Relaxed structures: Mn2O3

In Mn2O3, the spins of the Mn atoms were started parallel, alternating in sign from one plane of Mn to the next, or absent. The atoms, the lattice and the sizes of the moments relaxed in each state.

Mn2O3 (R-3c), spins ferromagnetic, unstable to distortion according to a learned potential, relaxed in PBEsol:
{"group": "R-3c", "cell": {"a": 4.743, "c": 13.502}, "sites": [["Mn", "12c", 0, 0, 0.1547], ["O", "18e", 0, 0.3124, 0.25]]}

Mn2O3 (started in R-3c), spins alternating (10-10) planes, relaxed in PBEsol:
{"group": "C2/c", "cell": {"a": 8.196, "b": 5.217, "c": 5.337, "beta": 120.63}, "sites": [["Mn", "8f", 0.0954, 0.2594, 0.049], ["O", "4e", 0, 0.0895, 0.25], ["O", "8f", 0.1556, 0.3816, 0.7568]]}

Mn2O3 (R-3c), no spin, relaxed in PBEsol:
{"group": "R-3c", "cell": {"a": 4.546, "c": 14.051}, "sites": [["Mn", "12c", 0, 0, 0.1579], ["O", "18e", 0, 0.3273, 0.25]]}
